Relaxed structures: Mg2Ag5

The amount of Au in Mg2Ag5 was varied, by putting it in place of one Mg atom in cells of 35 and 14 atoms. In each cell the atoms and the lattice relaxed.

Au substituting for Mg in Mg2Ag5 (Immm), 10% Au, relaxed in PBEsol (VASP):
35
Lattice="5.9588 -3.9928 0 2.9608 7.9582 0 -4.4598 -1.9827 10.1999" pbc="T T T"
Ag 2.985 -0.005 0.007
Ag 8.91 3.965 0.007
Ag 4.467 -1.999 1.404
Ag 1.467 1.974 1.436
Ag 4.461 1.975 1.426
Ag 7.434 1.985 1.426
Ag 4.47 5.979 1.436
Ag 2.968 3.976 2.799
Ag 0.017 -0.01 2.945
Ag 2.958 0.005 2.945
Ag 5.919 0.005 2.899
Ag 5.976 3.955 2.899
Mg 4.467 -1.999 4.21
Mg 1.458 -2.073 4.252
Mg 4.438 2.041 4.262
Mg 1.518 2.067 4.252
Mg 1.498 5.912 4.262
Au 2.968 3.976 5.742
Mg 2.889 -3.985 6.018
Mg -0.013 0.032 5.981
Mg 2.989 -0.038 5.981
Mg 0.086 3.98 6.018
Ag -1.481 -1.964 7.308
Ag 1.463 -1.985 7.308
Ag -1.492 1.994 7.302
Ag 1.513 1.979 7.308
Ag 4.457 1.958 7.308
Ag 0.007 -3.982 8.722
Ag -2.97 -0.001 8.793
Ag 0.009 0.014 8.781
Ag 2.966 -0.019 8.781
Ag -0.013 3.988 8.793
Ag 1.489 -2.005 10.199
Ag -1.492 1.994 10.19
Ag 1.486 1.999 10.199

Au substituting for Mg in Mg2Ag5 (Immm), 25% Au, relaxed in PBEsol (VASP):
14
Lattice="2.9519 3.9804 0 2.9487 -3.9781 0 -1.476 -1.9902 -10.1608" pbc="T T T"
Ag 1.476 1.99 -10.15
Ag 0 0 -8.71
Ag 2.95 0.001 -8.748
Ag 1.474 -1.989 -7.314
Ag 1.476 1.99 -7.234
Mg 0 0 -5.857
Mg 2.95 0.001 -5.873
Au 1.474 -1.989 -4.442
Mg 1.476 1.99 -4.16
Ag 0 0 -2.878
Ag 2.95 0.001 -2.885
Ag 1.474 -1.989 -1.48
Ag 1.476 1.99 -1.39
Ag 2.95 0.001 -0.004
